Relaxed structures: ZnIn4Ga5

In ZnIn4Ga5, one Ga atom in 15 (site 1 of 5) was replaced by Li or Cd. All runs used one cell of 30 atoms, in which the atoms and the lattice relaxed.

ZnIn4Ga5 (P1), relaxed in HSE06:
30
Lattice="0.3979 -5.8399 -6.3062 -0.1337 6.1627 -6.1128 8.9521 -5.4741 0.1501" pbc="T T T"
In 1.583 -1.823 -10.881
Ga 7.484 -4.441 -10.216
In 4.512 -3.91 -10.112
In 7.561 -6.772 -8.409
In 4.4 -0.947 -8.394
Ga 4.647 -6.239 -8.309
Ga 1.486 -0.413 -8.295
In 1.541 -3.383 -7.795
In 7.332 -3.032 -7.63
Ga 4.453 -3.506 -7.102
Ga 1.292 2.319 -7.088
Zn 9.281 -11.236 -6.173
Ga 2.986 -5.606 -6.239
Zn 6.119 -5.411 -6.159
Ga 8.777 -5.254 -6.074
Zn 2.958 0.415 -6.144
Ga 5.616 0.571 -6.06
Ga 4.633 -7.508 -5.284
Ga 1.472 -1.683 -5.27
Ga 7.263 -1.331 -5.105
In 7.508 -7.634 -4.604
In 4.346 -1.808 -4.59
Ga 4.456 -4.778 -4.089
Ga 1.295 1.047 -4.075
In 1.484 -4.247 -3.985
In 7.275 -3.895 -3.82
In 1.373 -1.284 -2.267
Ga 7.41 -6.224 -2.017
In 4.305 -3.369 -1.503
Ga 7.217 -3.492 -0.81

Li substituting for Ga (site 1 of 5) in ZnIn4Ga5 (P1), 1 in 15, relaxed in PBEsol:
30
Lattice="0.4436 -5.5783 -6.1379 -0.1634 6.1018 -6.1549 8.9109 -5.3875 0.2302" pbc="T T T"
In 1.542 -1.653 -10.756
In 4.62 -3.661 -10.003
Ga 7.443 -4.216 -9.9
In 4.431 -0.799 -8.232
Ga 1.553 -0.233 -8.249
In 7.562 -6.492 -8.126
Ga 4.587 -6.062 -8.088
In 1.542 -3.122 -7.635
In 7.328 -2.801 -7.357
Ga 4.418 -3.449 -7.063
Ga 1.378 2.361 -7.071
Ga 2.807 -5.376 -6.087
Zn 3.023 0.492 -6.082
Zn 6.111 -5.203 -6.002
Li 5.682 0.632 -6.014
Ga 8.808 -5.061 -5.933
Zn 8.488 0.779 -5.942
Ga 1.535 -1.543 -5.175
Ga 4.557 -7.125 -5.022
Ga 7.184 -1.203 -4.876
In 7.502 -7.467 -4.581
In 4.383 -1.645 -4.627
Ga 4.402 -4.512 -4
Ga 1.377 1.051 -3.997
In 1.446 -4.062 -3.865
In 7.308 -3.774 -3.811
In 1.263 -1.241 -2.235
Ga 7.345 -6.054 -2.039
In 4.389 -3.338 -1.316
Ga 7.204 -3.486 -0.924

Li substituting for Ga (site 1 of 5) in ZnIn4Ga5 (P1), 1 in 15, relaxed in r2SCAN:
30
Lattice="0.4421 -5.5531 -6.1572 -0.1636 6.153 -6.2459 8.993 -5.3956 0.2685" pbc="T T T"
In 4.667 -3.611 -10.095
Ga 7.505 -4.092 -9.956
In 4.475 -0.741 -8.269
Ga 1.574 -0.247 -8.326
In 7.626 -6.428 -8.116
In 1.546 -3.076 -7.598
In 7.382 -2.757 -7.329
Ga 1.397 2.346 -7.273
Ga 4.449 -3.482 -7.209
Ga 2.843 -5.349 -6.106
Zn 3.038 0.532 -6.137
Li 5.755 0.674 -6.068
Zn 6.138 -5.175 -6.021
Zn 8.546 0.819 -5.997
Ga 8.937 -5.026 -5.948
Ga 1.538 -1.45 -5.086
Ga 4.575 -7.039 -4.915
Ga 7.245 -1.115 -4.798
In 1.11 3.957 -4.767
In 4.426 -1.62 -4.711
In 7.559 -7.452 -4.644
Ga 4.437 -4.426 -4.025
Ga 1.392 1.145 -4.029
In 1.454 -4.072 -3.91
In 7.377 -3.778 -3.855
In 1.266 -1.205 -2.211
Ga 7.414 -6.12 -2.019
Ga 4.186 -0.54 -1.942
In 4.429 -3.333 -1.251
Ga 7.278 -3.539 -1.015

Cd substituting for Ga (site 1 of 5) in ZnIn4Ga5 (P1), 1 in 15, relaxed in PBEsol:
30
Lattice="0.4519 -5.6408 -6.2509 -0.1618 6.1011 -6.2007 8.9017 -5.42 0.1944" pbc="T T T"
In 1.634 -1.701 -10.903
In 4.549 -3.721 -10.057
Ga 7.512 -4.271 -10.026
In 4.362 -0.874 -8.457
Ga 1.484 -0.284 -8.357
In 7.51 -6.556 -8.298
Ga 4.611 -6.022 -8.232
In 1.632 -3.19 -7.754
In 7.309 -2.834 -7.464
Ga 1.32 2.346 -7.137
Ga 4.463 -3.394 -7.037
Ga 2.899 -5.434 -6.198
Zn 2.887 0.452 -6.166
Zn 6.105 -5.266 -6.117
Cd 5.575 0.593 -6.097
Ga 8.748 -5.127 -6.049
Zn 8.577 0.751 -6.02
Ga 4.623 -7.302 -5.276
Ga 1.479 -1.597 -5.27
Ga 7.267 -1.266 -4.925
In 7.486 -7.562 -4.704
In 4.319 -1.739 -4.561
Ga 4.435 -4.675 -4.081
Ga 1.306 1.032 -4.05
In 1.527 -4.104 -3.936
In 7.255 -3.842 -3.87
In 1.338 -1.254 -2.273
Ga 7.411 -6.118 -2.138
In 4.323 -3.315 -1.501
Ga 7.283 -3.479 -0.987

Cd substituting for Ga (site 1 of 5) in ZnIn4Ga5 (P1), 1 in 15, relaxed in r2SCAN:
30
Lattice="0.4517 -5.6087 -6.282 -0.1611 6.1413 -6.2991 8.9802 -5.4202 0.2294" pbc="T T T"
In 4.577 -3.689 -10.17
Ga 7.554 -4.17 -10.096
In 4.384 -0.799 -8.505
Ga 1.503 -0.309 -8.461
In 7.59 -6.484 -8.305
Ga 4.664 -6.038 -8.295
In 1.626 -3.129 -7.699
In 7.381 -2.773 -7.45
Ga 1.341 2.312 -7.393
Ga 4.516 -3.427 -7.24
Ga 2.965 -5.398 -6.228
Zn 2.887 0.489 -6.231
Cd 5.632 0.632 -6.161
Zn 6.146 -5.231 -6.147
Ga 8.882 -5.087 -6.077
Zn 8.631 0.789 -6.085
Ga 4.66 -7.2 -5.135
Ga 1.482 -1.49 -5.146
Ga 7.314 -1.186 -4.863
In 7.564 -7.551 -4.778
In 1.184 3.951 -4.839
In 4.358 -1.738 -4.68
Ga 4.482 -4.59 -4.08
Ga 1.317 1.132 -4.076
In 1.525 -4.124 -4.007
In 7.34 -3.841 -3.922
In 1.328 -1.201 -2.235
Ga 7.456 -6.15 -2.13
In 4.356 -3.28 -1.413
Ga 7.34 -3.521 -1.077

Cd substituting for Ga (site 1 of 5) in ZnIn4Ga5 (P1), 1 in 15, relaxed in HISS:
30
Lattice="0.4506 -5.61 -6.3326 -0.1578 6.121 -6.3295 8.9601 -5.4088 0.2197" pbc="T T T"
In 1.662 -1.721 -11.131
In 4.58 -3.688 -10.255
Ga 7.577 -4.23 -10.096
In 4.39 -0.819 -8.55
Ga 1.472 -0.227 -8.545
Ga 4.622 -5.988 -8.403
In 7.532 -6.529 -8.338
In 1.648 -3.086 -7.818
In 7.332 -2.715 -7.505
Ga 1.319 2.315 -7.369
Ga 4.482 -3.4 -7.279
Ga 2.962 -5.399 -6.278
Zn 2.92 0.48 -6.269
Zn 6.095 -5.233 -6.199
Cd 5.68 0.623 -6.198
Ga 8.815 -5.089 -6.129
Zn 8.657 0.781 -6.123
Ga 1.463 -1.517 -5.252
Ga 4.628 -7.23 -5.198
Ga 7.344 -1.178 -4.876
In 7.518 -7.609 -4.827
In 4.361 -1.752 -4.693
Ga 4.441 -4.646 -4.073
Ga 1.292 1.027 -4.073
In 1.535 -4.069 -4.04
In 7.277 -3.799 -3.993
In 1.348 -1.257 -2.251
Ga 7.477 -6.079 -2.232
In 4.36 -3.267 -1.448
Ga 7.37 -3.53 -1.115
